Crystal record: CuMnVO4 (Cmcm)

The starting structure is Materials Project mp-510459.

Method
VASP relaxed the atoms and the lattice in PBE+U, with PBE PAW potentials (O, V_pv, Mn_pv, Cu), a 520 eV cutoff, Gaussian smearing of 0.05 eV, U = 3.25 eV on V d, U = 3.9 eV on Mn d and 4×4×3 k-points along the computed cell's own vectors. r2SCAN was run once at that geometry, with no U, from the same starting spins. The spins are collinear and spin–orbit coupling is left out, so no moment has an orbital part. An atom's moment is the part within a sphere round it, so the atoms' moments needn't add up to the cell's. In a test, such moments on V to Ni lay typically 0.2 to 0.4 μB from measured ordered moments. In a test, a search of spin orders like the one below ended with antiparallel spins for three in four known antiferromagnets, and with parallel ones for seven in eight ferromagnets.

Computing times, on virtual CPUs of a shared server
Method | k-points | Work | Runs | Total CPU time
PBE+U (VASP) | 4×4×3 | 1 cell of 28 atoms, relaxed | 8 | 7.3 h
r2SCAN (VASP) | 4×4×3 | 1 cell of 28 atoms, fixed geometry | 1 | 1.7 h
A total includes any relaxation, mostly from another method's geometry, and further runs for band edges, spin states, other properties or references, whose cells and meshes can differ.

The PBE+U formation energy is against the pure elements, each relaxed by the same method but with no U on V or Mn. It includes the fitted corrections of Wang et al. (2021) that the Materials Project uses: −0.687 eV for each O, −1.700 eV for each V and −1.668 eV for each Mn. In a test on known compounds, such values lay typically 0.05 eV per atom from measured enthalpies, and over 0.18 in one case of ten. It doesn't show whether the crystal is stable against other compounds.

Results
Net spin moment of the 28-atom cell: PBE+U gives 0.00 μB, r2SCAN gives 0.00 μB
Formation energy: PBE+U gives −1.928 eV/atom
Volume: PBE+U gives 12.12 Å³ per atom

In PBE+U the state given has antiparallel spins that cancel, and a gap at the computed k-points. Its spins started with sizes of 5 μB on Mn. The cell was doubled to hold this order. The crystal was first relaxed from a start with parallel spins, and two other patterns of signs were then tried at that geometry. The lower lay 7 meV per atom of Mn below the first state, so it was relaxed in its turn and is the one given. The first had parallel spins, with a net moment of 20.00 μB for this cell. So small a difference leaves the true order open. The relaxation kept the symmetry of the atoms and their starting spins. Any distortions of under 0.02 Å were then averaged out.

Structure
The crystal is orthorhombic (Cmcm). Its 28-atom cell in extended XYZ format, in Å:
28
Lattice="5.9308 0 0 0 0 6.441 0 -8.883 0" pbc="T T T"
O 2.965 -2.25 3.027
O 2.965 -6.633 6.248
O 2.965 -6.633 3.414
O 2.965 -2.25 0.193
O 4.422 -0.184 1.61
O 1.509 -8.699 4.831
O 1.509 -0.184 1.61
O 4.422 -8.699 4.831
O 0 -6.691 3.027
O 0 -2.192 6.248
O 0 -2.192 3.414
O 0 -6.691 0.193
O 1.457 -4.625 1.61
O 4.474 -4.258 4.831
O 4.474 -4.625 1.61
O 1.457 -4.258 4.831
V 2.965 -1.237 1.61
V 2.965 -7.646 4.831
V 0 -5.678 1.61
V 0 -3.205 4.831
Mn 0 0 0
Mn 0 0 3.22
Mn 2.965 -4.442 0
Mn 2.965 -4.442 3.22
Cu 2.965 -7.319 1.61
Cu 2.965 -1.564 4.831
Cu 0 -2.877 1.61
Cu 0 -6.006 4.831

Spin moments in μB, in the same order of atoms:
PBE+U: −0.01 0.01 −0.01 0.01 0.00 0.00 0.00 0.00 0.01 −0.01 0.01 −0.01 0.00 0.00 0.00 0.00 0.00 0.00 0.00 0.00 4.60 −4.60 −4.60 4.60 0.00 0.00 0.00 0.00
r2SCAN: −0.01 0.01 −0.01 0.01 0.00 0.00 0.00 0.00 0.01 −0.01 0.01 −0.01 0.00 0.00 0.00 0.00 0.00 0.00 0.00 0.00 4.49 −4.49 −4.49 4.49 0.00 0.00 0.00 0.00

Experiment
The measured lattice constant a is 5.787 Å at 293 K (Yahia et al., 2005), while PBE+U gives 5.931 Å. The measured lattice constant b is 8.807 Å at 293 K (Yahia et al., 2005), while PBE+U gives 8.883 Å. The measured lattice constant c is 6.41 Å at 293 K (Yahia et al., 2005), while PBE+U gives 6.441 Å.